Relaxed structures: Mg14GaSn

One point defect at a time was put into Mg14GaSn: Ga-on-Mg antisite (site 4 of 5); O interstitial. The perfect cell has 32 atoms. Its lattice was held, and the atoms relaxed.

Mg14GaSn (P4/mmm), relaxed in r2SCAN-L (VASP):
{"group": "P4/mmm", "cell": {"a": 6.217, "c": 8.838}, "sites": [["Ga", "1b", 0, 0, 0.5], ["Mg", "1a", 0, 0, 0], ["Mg", "1c", 0.5, 0.5, 0], ["Mg", "2e", 0, 0.5, 0.5], ["Mg", "2f", 0, 0.5, 0], ["Mg", "8r", 0.2467, 0.2467, 0.2563], ["Sn", "1d", 0.5, 0.5, 0.5]]}

A neutral Ga-on-Mg antisite (site 4 of 5) in Mg14GaSn (P4/mmm), 32-atom cell, relaxed in r2SCAN (our DFT code):
{"group": "Fmmm", "cell": {"a": 12.555, "b": 12.555, "c": 17.85}, "sites": [["Ga", "4a", 0, 0, 0], ["Ga", "8d", 0.25, 0, 0.25], ["Mg", "4b", 0, 0, 0.5], ["Mg", "8e", 0.25, 0.25, 0], ["Mg", "8f", 0.25, 0.25, 0.25], ["Mg", "8g", 0.2441, 0, 0], ["Mg", "8h", 0, 0.2442, 0], ["Mg", "8i", 0, 0, 0.2518], ["Mg", "32p", 0.1249, 0.1219, 0.1278], ["Mg", "32p", 0.1274, 0.1239, 0.3723], ["Sn", "8c", 0, 0.25, 0.25]]}

A neutral Ga-on-Mg antisite (site 4 of 5) in Mg14GaSn (P4/mmm), 32-atom cell, relaxed in PBEsol (our DFT code):
{"group": "Fmmm", "cell": {"a": 12.543, "b": 12.543, "c": 17.837}, "sites": [["Ga", "4a", 0, 0, 0], ["Ga", "8d", 0.25, 0, 0.25], ["Mg", "4b", 0, 0, 0.5], ["Mg", "8e", 0.25, 0.25, 0], ["Mg", "8f", 0.25, 0.25, 0.25], ["Mg", "8g", 0.2446, 0, 0], ["Mg", "8h", 0, 0.2445, 0], ["Mg", "8i", 0, 0, 0.2514], ["Mg", "32p", 0.1251, 0.1221, 0.1276], ["Mg", "32p", 0.1272, 0.1238, 0.3723], ["Sn", "8c", 0, 0.25, 0.25]]}

A neutral Ga-on-Mg antisite (site 4 of 5) in Mg14GaSn (P4/mmm), 32-atom cell, relaxed in r2SCAN-L (VASP):
{"group": "Fmmm", "cell": {"a": 12.434, "b": 12.434, "c": 17.676}, "sites": [["Ga", "4a", 0, 0, 0], ["Ga", "8d", 0.25, 0, 0.25], ["Mg", "4b", 0, 0, 0.5], ["Mg", "8e", 0.25, 0.25, 0], ["Mg", "8f", 0.25, 0.25, 0.25], ["Mg", "8g", 0.2457, 0, 0], ["Mg", "8h", 0, 0.2454, 0], ["Mg", "8i", 0, 0, 0.251], ["Mg", "32p", 0.1253, 0.1222, 0.127], ["Mg", "32p", 0.127, 0.124, 0.3728], ["Sn", "8c", 0, 0.25, 0.25]]}

A neutral O interstitial in Mg14GaSn (P4/mmm), 32-atom cell, relaxed in r2SCAN (our DFT code):
{"group": "Imm2", "cell": {"a": 8.877, "b": 17.85, "c": 8.877}, "sites": [["Ga", "4d", 0, 0.2495, 0.004], ["Mg", "2a", 0, 0, 0.01], ["Mg", "2a", 0, 0, 0.5004], ["Mg", "2b", 0, 0.5, 0.0041], ["Mg", "2b", 0, 0.5, 0.5063], ["Mg", "4c", 0.2441, 0, 0.2552], ["Mg", "4c", 0.2481, 0, 0.7551], ["Mg", "4d", 0, 0.1235, 0.2523], ["Mg", "4d", 0, 0.1289, 0.7582], ["Mg", "4d", 0, 0.3721, 0.2531], ["Mg", "4d", 0, 0.3734, 0.7577], ["Mg", "8e", 0.2429, 0.3701, 0.0091], ["Mg", "8e", 0.2473, 0.2476, 0.2549], ["Mg", "8e", 0.2483, 0.1299, 0.0011], ["O", "2a", 0, 0, 0.2553], ["Sn", "4d", 0, 0.2495, 0.5064]]}

A neutral O interstitial in Mg14GaSn (P4/mmm), 32-atom cell, relaxed in PBEsol (our DFT code):
{"group": "Imm2", "cell": {"a": 8.869, "b": 17.837, "c": 8.869}, "sites": [["Ga", "4d", 0, 0.2494, 0.004], ["Mg", "2a", 0, 0, 0.0092], ["Mg", "2a", 0, 0, 0.5014], ["Mg", "2b", 0, 0.5, 0.0042], ["Mg", "2b", 0, 0.5, 0.5061], ["Mg", "4c", 0.2451, 0, 0.2553], ["Mg", "4c", 0.2484, 0, 0.755], ["Mg", "4d", 0, 0.1243, 0.2523], ["Mg", "4d", 0, 0.1286, 0.7581], ["Mg", "4d", 0, 0.3724, 0.2531], ["Mg", "4d", 0, 0.3734, 0.7576], ["Mg", "8e", 0.2432, 0.3704, 0.0087], ["Mg", "8e", 0.2478, 0.2479, 0.2549], ["Mg", "8e", 0.2483, 0.1295, 0.0015], ["O", "2a", 0, 0, 0.2557], ["Sn", "4d", 0, 0.2495, 0.5063]]}
